Relaxed structures: YRu3AlSn

The Al and Sn atoms of YRu3AlSn were arranged in different patterns on the sites that they share. All patterns used one cell of 12 atoms with 4 of these sites, and the atoms and the lattice relaxed.

YRu3AlSn (P-6m2), relaxed in optPBE-vdW (VASP):
{"group": "P-6m2", "cell": {"a": 5.637, "c": 4.059}, "sites": [["Al", "1a", 0, 0, 0], ["Ru", "3k", 0.1585, 0.3171, 0.5], ["Sn", "1c", "1/3", "2/3", 0], ["Y", "1e", "2/3", "1/3", 0]]}

YRu3AlSn (P-6m2), relaxed in LDA (SIESTA):
{"group": "P-6m2", "cell": {"a": 5.496, "c": 4.044}, "sites": [["Al", "1a", 0, 0, 0], ["Ru", "3k", 0.1591, 0.3181, 0.5], ["Sn", "1c", "1/3", "2/3", 0], ["Y", "1e", "2/3", "1/3", 0]]}

YRu3AlSn (P63/mmc), unstable to distortion according to a learned potential, relaxed in r2SCAN (our DFT code):
{"group": "P6_3/mmc", "cell": {"a": 5.582, "c": 8.073}, "sites": [["Al", "2d", "1/3", "2/3", 0.75], ["Ru", "6g", 0, 0.5, 0], ["Sn", "2c", "1/3", "2/3", 0.25], ["Y", "2b", 0, 0, 0.25]]}

YRu3AlSn (P63/mmc), unstable to distortion according to a learned potential, relaxed in PBEsol (our DFT code):
{"group": "P6_3/mmc", "cell": {"a": 5.529, "c": 8.092}, "sites": [["Al", "2d", "1/3", "2/3", 0.75], ["Ru", "6g", 0, 0.5, 0], ["Sn", "2c", "1/3", "2/3", 0.25], ["Y", "2b", 0, 0, 0.25]]}

YRu3AlSn (P63/mmc), unstable to distortion according to a learned potential, relaxed in optPBE-vdW (VASP):
{"group": "P6_3/mmc", "cell": {"a": 5.625, "c": 8.151}, "sites": [["Al", "2d", "1/3", "2/3", 0.75], ["Ru", "6g", 0, 0.5, 0], ["Sn", "2c", "1/3", "2/3", 0.25], ["Y", "2b", 0, 0, 0.25]]}

YRu3AlSn (P63/mmc), unstable to distortion according to a learned potential, relaxed in LDA (SIESTA):
{"group": "P6_3/mmc", "cell": {"a": 5.468, "c": 8.166}, "sites": [["Al", "2d", "1/3", "2/3", 0.75], ["Ru", "6g", 0, 0.5, 0], ["Sn", "2c", "1/3", "2/3", 0.25], ["Y", "2b", 0, 0, 0.25]]}

YRu3AlSn (P6/mmm), unstable to distortion according to a learned potential, relaxed in r2SCAN (our DFT code):
{"group": "P6/mmm", "cell": {"a": 5.609, "c": 7.957}, "sites": [["Al", "2c", "1/3", "2/3", 0], ["Ru", "6i", 0, 0.5, 0.2369], ["Sn", "2d", "1/3", "2/3", 0.5], ["Y", "1a", 0, 0, 0], ["Y", "1b", 0, 0, 0.5]]}

YRu3AlSn (P6/mmm), unstable to distortion according to a learned potential, relaxed in PBEsol (our DFT code):
{"group": "P6/mmm", "cell": {"a": 5.557, "c": 7.976}, "sites": [["Al", "2c", "1/3", "2/3", 0], ["Ru", "6i", 0, 0.5, 0.2377], ["Sn", "2d", "1/3", "2/3", 0.5], ["Y", "1a", 0, 0, 0], ["Y", "1b", 0, 0, 0.5]]}

YRu3AlSn (P6/mmm), unstable to distortion according to a learned potential, relaxed in optPBE-vdW (VASP):
{"group": "P6/mmm", "cell": {"a": 5.649, "c": 8.04}, "sites": [["Al", "2c", "1/3", "2/3", 0], ["Ru", "6i", 0, 0.5, 0.2363], ["Sn", "2d", "1/3", "2/3", 0.5], ["Y", "1a", 0, 0, 0], ["Y", "1b", 0, 0, 0.5]]}

YRu3AlSn (P6/mmm), unstable to distortion according to a learned potential, relaxed in LDA (SIESTA):
{"group": "P6/mmm", "cell": {"a": 5.504, "c": 8.016}, "sites": [["Al", "2c", "1/3", "2/3", 0], ["Ru", "6i", 0, 0.5, 0.2367], ["Sn", "2d", "1/3", "2/3", 0.5], ["Y", "1a", 0, 0, 0], ["Y", "1b", 0, 0, 0.5]]}
